Orthorhombic Zn3SeTe2 from first principles

Zn3SeTe2 was derived from Zn3SeTe2 (I-4m2; itself made from ZnTe by substitution) by rearranging the Se and Te atoms into a pattern of space group C2.

The geometry is from PBEsol (GPAW, 500 eV cutoff) under symmetry constraints. Values from the machine-learned potential MACE-MPA-0 follow a separate relaxation.

Computing times, on virtual CPUs of a shared server
Method | k-points | One run
PBEsol (GPAW) | 4×4×4 | 4 min on 4 CPUs
MACE-MPA-0 | n/a | under 1 s on 1 CPU
One run is the wall time to compute the 12-atom cell from scratch, at fixed geometry with those k-points, plus any analysis of its bands, orbitals and charges, which differs between methods.

Spin-orbit coupling is left out of the properties listed below, though the crystal holds Te.

The crystal is orthorhombic (C2221). Its primitive cell in extended XYZ format, in Å:
12
Lattice="-4.1828 4.1828 0 4.1842 4.1842 0 2.0914 -2.0914 -8.8542" pbc="T T T"
Zn -0.118 4.154 -3.023
Zn 0.118 0.03 -3.023
Zn 2.022 6.347 -5.903
Zn 2.163 2.021 -5.903
Zn 4.154 4.066 -8.782
Zn 4.213 0.119 -8.782
Se 2.092 0 -4.487
Se 4.184 2.092 -7.319
Te 2.092 4.184 -4.437
Te 0 2.092 -7.368
Te 0 2.092 -1.443
Te 0.001 6.275 -1.508

Property | PBEsol | MACE-MPA-0
Band gap (eV) | 1.17 | n/a
Formation energy (eV/atom) | −0.479 | −0.559
Volume per atom (Å³) | 25.83 | 27.64
Bulk modulus (GPa) | n/a | 48
Harmonic-mean electron mass (m_e) | 0.086 | n/a
Harmonic-mean hole mass (m_e) | 0.20 | n/a

In PBEsol the gap is direct in this ordered cell; the valence edge is mainly Te p and Se p. The force field Stillinger-Weber disagrees on the bulk modulus, giving 69 GPa.

At 0 K, MACE-MPA-0 finds no imaginary vibration in a supercell of 48 atoms.